Relaxed structures: Mg2SiO4

A uniaxial stress strained Mg2SiO4 along [11-20]. Positive strain is tensile. The atoms and the rest of the lattice relaxed, so that the only stress is the imposed one.

Mg2SiO4 (P-3m1), +1.2% uniaxial strain along [11-20], relaxed in r2SCAN (our DFT code):
{"group": "C2/m", "cell": {"a": 10.238, "b": 6.01, "c": 4.771, "beta": 90.13}, "sites": [["Mg", "2a", 0, 0, 0], ["Mg", "2d", 0, 0.5, 0.5], ["Mg", "4f", 0.25, 0.25, 0.5], ["O", "4i", 0.1676, 0.5, 0.2653], ["O", "4i", 0.1867, 0, 0.2234], ["O", "8j", 0.0948, 0.2848, 0.7769], ["Si", "4i", 0.1677, 0.5, 0.9268]]}

Mg2SiO4 (P-3m1), +1.2% uniaxial strain along [11-20], relaxed in PBEsol (our DFT code):
{"group": "C2/m", "cell": {"a": 10.252, "b": 6.019, "c": 4.784, "beta": 90.13}, "sites": [["Mg", "2a", 0, 0, 0], ["Mg", "2d", 0, 0.5, 0.5], ["Mg", "4f", 0.25, 0.25, 0.5], ["O", "4i", 0.1676, 0.5, 0.267], ["O", "4i", 0.1863, 0, 0.2232], ["O", "8j", 0.0945, 0.284, 0.7772], ["Si", "4i", 0.1676, 0.5, 0.9277]]}

Mg2SiO4 (P-3m1), +1.2% uniaxial strain along [11-20], relaxed in vdW-DF2 (VASP):
{"group": "C2/m", "cell": {"a": 10.414, "b": 6.116, "c": 4.853, "beta": 90.16}, "sites": [["Mg", "2a", 0, 0, 0], ["Mg", "2d", 0, 0.5, 0.5], ["Mg", "4f", 0.25, 0.25, 0.5], ["O", "4i", 0.1676, 0.5, 0.2656], ["O", "4i", 0.187, 0, 0.2235], ["O", "8j", 0.0952, 0.2856, 0.7761], ["Si", "4i", 0.1678, 0.5, 0.9282]]}

Mg2SiO4 (P-3m1), +2.4% uniaxial strain along [11-20], relaxed in r2SCAN (our DFT code):
{"group": "C2/m", "cell": {"a": 10.192, "b": 6.082, "c": 4.765, "beta": 90.27}, "sites": [["Mg", "2a", 0, 0, 0], ["Mg", "2d", 0, 0.5, 0.5], ["Mg", "4f", 0.25, 0.25, 0.5], ["O", "4i", 0.1686, 0.5, 0.2657], ["O", "4i", 0.1851, 0, 0.2234], ["O", "8j", 0.0954, 0.287, 0.777], ["Si", "4i", 0.1686, 0.5, 0.9267]]}

Mg2SiO4 (P-3m1), +2.4% uniaxial strain along [11-20], relaxed in PBEsol (our DFT code):
{"group": "C2/m", "cell": {"a": 10.207, "b": 6.09, "c": 4.778, "beta": 90.26}, "sites": [["Mg", "2a", 0, 0, 0], ["Mg", "2d", 0, 0.5, 0.5], ["Mg", "4f", 0.25, 0.25, 0.5], ["O", "4i", 0.1686, 0.5, 0.2674], ["O", "4i", 0.1847, 0, 0.2234], ["O", "8j", 0.0951, 0.2861, 0.7774], ["Si", "4i", 0.1686, 0.5, 0.9275]]}

Mg2SiO4 (P-3m1), +2.4% uniaxial strain along [11-20], relaxed in vdW-DF2 (VASP):
{"group": "C2/m", "cell": {"a": 10.365, "b": 6.189, "c": 4.848, "beta": 90.33}, "sites": [["Mg", "2a", 0, 0, 0], ["Mg", "2d", 0, 0.5, 0.5], ["Mg", "4f", 0.25, 0.25, 0.5], ["O", "4i", 0.1686, 0.5, 0.2659], ["O", "4i", 0.1851, 0, 0.2231], ["O", "8j", 0.096, 0.2879, 0.776], ["Si", "4i", 0.1689, 0.5, 0.9281]]}

Mg2SiO4 (P-3m1), +3.6% uniaxial strain along [11-20], relaxed in r2SCAN (our DFT code):
{"group": "C2/m", "cell": {"a": 10.151, "b": 6.153, "c": 4.759, "beta": 90.4}, "sites": [["Mg", "2a", 0, 0, 0], ["Mg", "2d", 0, 0.5, 0.5], ["Mg", "4f", 0.25, 0.25, 0.5], ["O", "4i", 0.1695, 0.5, 0.266], ["O", "4i", 0.1835, 0, 0.2233], ["O", "8j", 0.0961, 0.2891, 0.777], ["Si", "4i", 0.1696, 0.5, 0.9265]]}

Mg2SiO4 (P-3m1), +3.6% uniaxial strain along [11-20], relaxed in PBEsol (our DFT code):
{"group": "C2/m", "cell": {"a": 10.165, "b": 6.161, "c": 4.771, "beta": 90.4}, "sites": [["Mg", "2a", 0, 0, 0], ["Mg", "2d", 0, 0.5, 0.5], ["Mg", "4f", 0.25, 0.25, 0.5], ["O", "4i", 0.1696, 0.5, 0.2678], ["O", "4i", 0.1831, 0, 0.2234], ["O", "8j", 0.0958, 0.2883, 0.7775], ["Si", "4i", 0.1696, 0.5, 0.9274]]}

Mg2SiO4 (P-3m1), +3.6% uniaxial strain along [11-20], relaxed in vdW-DF2 (VASP):
{"group": "C2/m", "cell": {"a": 10.321, "b": 6.261, "c": 4.842, "beta": 90.48}, "sites": [["Mg", "2a", 0, 0, 0], ["Mg", "2d", 0, 0.5, 0.5], ["Mg", "4f", 0.25, 0.25, 0.5], ["O", "4i", 0.1695, 0.5, 0.2661], ["O", "4i", 0.1833, 0, 0.2227], ["O", "8j", 0.0967, 0.2901, 0.7758], ["Si", "4i", 0.17, 0.5, 0.9279]]}

Mg2SiO4 (P-3m1), +3.6% uniaxial strain along [11-20], other dimensions held, relaxed in r2SCAN (our DFT code):
{"group": "C2/m", "cell": {"a": 10.287, "b": 6.153, "c": 4.777, "beta": 90.0}, "sites": [["Mg", "2a", 0, 0, 0], ["Mg", "2d", 0, 0.5, 0.5], ["Mg", "4f", 0.25, 0.25, 0.5], ["O", "4i", 0.1687, 0.5, 0.265], ["O", "4i", 0.1856, 0, 0.2236], ["O", "8j", 0.0962, 0.2891, 0.777], ["Si", "4i", 0.1688, 0.5, 0.926]]}

Mg2SiO4 (P-3m1), +3.6% uniaxial strain along [11-20], other dimensions held, relaxed in PBEsol (our DFT code):
{"group": "C2/m", "cell": {"a": 10.301, "b": 6.161, "c": 4.791, "beta": 90.0}, "sites": [["Mg", "2a", 0, 0, 0], ["Mg", "2d", 0, 0.5, 0.5], ["Mg", "4f", 0.25, 0.25, 0.5], ["O", "4i", 0.1687, 0.5, 0.2667], ["O", "4i", 0.1852, 0, 0.2235], ["O", "8j", 0.0959, 0.2883, 0.7774], ["Si", "4i", 0.1688, 0.5, 0.9269]]}

Mg2SiO4 (P-3m1), +3.6% uniaxial strain along [11-20], other dimensions held, relaxed in vdW-DF2 (VASP):
{"group": "C2/m", "cell": {"a": 10.468, "b": 6.261, "c": 4.858, "beta": 90.0}, "sites": [["Mg", "2a", 0, 0, 0], ["Mg", "2d", 0, 0.5, 0.5], ["Mg", "4f", 0.25, 0.25, 0.5], ["O", "4i", 0.1686, 0.5, 0.2652], ["O", "4i", 0.1857, 0, 0.2235], ["O", "8j", 0.0968, 0.29, 0.7759], ["Si", "4i", 0.1691, 0.5, 0.9274]]}
